Relaxed structures: Ge6SiC

One point defect at a time was put into Ge6SiC: Si vacancy; Ge vacancy (site 1 of 6). The perfect cell has 32 atoms. Its lattice was held, and the atoms relaxed.

A neutral Si vacancy in Ge6SiC (R3m), 32-atom cell, relaxed in r2SCAN (doubtful: the result may have an error that comes from the set-up or the analysis):
{"group": "R3m", "cell": {"a": 7.643, "c": 37.408}, "sites": [["C", "3a", 0, 0, 0.0665], ["C", "9b", 0.1715, 0.343, 0.3926], ["Ge", "3a", 0, 0, 0.254], ["Ge", "3a", 0, 0, 0.3194], ["Ge", "3a", 0, 0, 0.4962], ["Ge", "3a", 0, 0, 0.5615], ["Ge", "3a", 0, 0, 0.7413], ["Ge", "3a", 0, 0, 0.8069], ["Ge", "9b", 0.0015, 0.5007, 0.3185], ["Ge", "9b", 0.0015, 0.5007, 0.2535], ["Ge", "9b", 0.0015, 0.5008, 0.8066], ["Ge", "9b", 0.0153, 0.5077, 0.7409], ["Ge", "9b", 0.1668, 0.3335, 0.8309], ["Ge", "9b", 0.1669, 0.3338, 0.8961], ["Si", "9b", 0.001, 0.5005, 0.0093]]}

A neutral Si vacancy in Ge6SiC (R3m), 32-atom cell, relaxed in PBEsol (doubtful: the result may have an error that comes from the set-up or the analysis):
{"group": "R3m", "cell": {"a": 7.624, "c": 37.45}, "sites": [["C", "3a", 0, 0, 0.9341], ["C", "9b", 0.0082, 0.5041, 0.9414], ["Ge", "3a", 0, 0, 0.1939], ["Ge", "3a", 0, 0, 0.2595], ["Ge", "3a", 0, 0, 0.4371], ["Ge", "3a", 0, 0, 0.5025], ["Ge", "3a", 0, 0, 0.6805], ["Ge", "3a", 0, 0, 0.7459], ["Ge", "9b", 0.0003, 0.5001, 0.5025], ["Ge", "9b", 0.0005, 0.5002, 0.7451], ["Ge", "9b", 0.0263, 0.5131, 0.6798], ["Ge", "9b", 0.1668, 0.3335, 0.5273], ["Ge", "9b", 0.1672, 0.3344, 0.7708], ["Ge", "9b", 0.173, 0.3461, 0.5933], ["Si", "9b", 0.0025, 0.5012, 0.9916]]}

A neutral Ge vacancy (site 1 of 6) in Ge6SiC (R3m), 32-atom cell, relaxed in r2SCAN:
{"group": "R3m", "cell": {"a": 7.643, "c": 37.408}, "sites": [["C", "3a", 0, 0, 0.5565], ["C", "9b", 0.0076, 0.5038, 0.5563], ["Ge", "3a", 0, 0, 0.0615], ["Ge", "3a", 0, 0, 0.24], ["Ge", "3a", 0, 0, 0.3069], ["Ge", "3a", 0, 0, 0.8118], ["Ge", "3a", 0, 0, 0.9961], ["Ge", "9b", 0.0003, 0.5001, 0.305], ["Ge", "9b", 0.0014, 0.5007, 0.8164], ["Ge", "9b", 0.1682, 0.3365, 0.0846], ["Ge", "9b", 0.1685, 0.337, 0.3304], ["Ge", "9b", 0.1687, 0.3375, 0.5727], ["Ge", "9b", 0.184, 0.368, 0.3965], ["Si", "3a", 0, 0, 0.5062], ["Si", "9b", 0.0058, 0.5029, 0.5056]]}

A neutral Ge vacancy (site 1 of 6) in Ge6SiC (R3m), 32-atom cell, relaxed in PBEsol:
{"group": "R3m", "cell": {"a": 7.624, "c": 37.45}, "sites": [["C", "3a", 0, 0, 0.4434], ["C", "9b", 0.169, 0.3381, 0.7771], ["Ge", "3a", 0, 0, 0.0036], ["Ge", "3a", 0, 0, 0.192], ["Ge", "3a", 0, 0, 0.693], ["Ge", "3a", 0, 0, 0.7605], ["Ge", "3a", 0, 0, 0.9382], ["Ge", "9b", 0.0025, 0.5013, 0.761], ["Ge", "9b", 0.0032, 0.5016, 0.0012], ["Ge", "9b", 0.0143, 0.5071, 0.2498], ["Ge", "9b", 0.0733, 0.5367, 0.9351], ["Ge", "9b", 0.168, 0.3361, 0.5179], ["Ge", "9b", 0.1684, 0.3369, 0.0286], ["Si", "3a", 0, 0, 0.4936], ["Si", "9b", 0.1721, 0.3442, 0.8276]]}
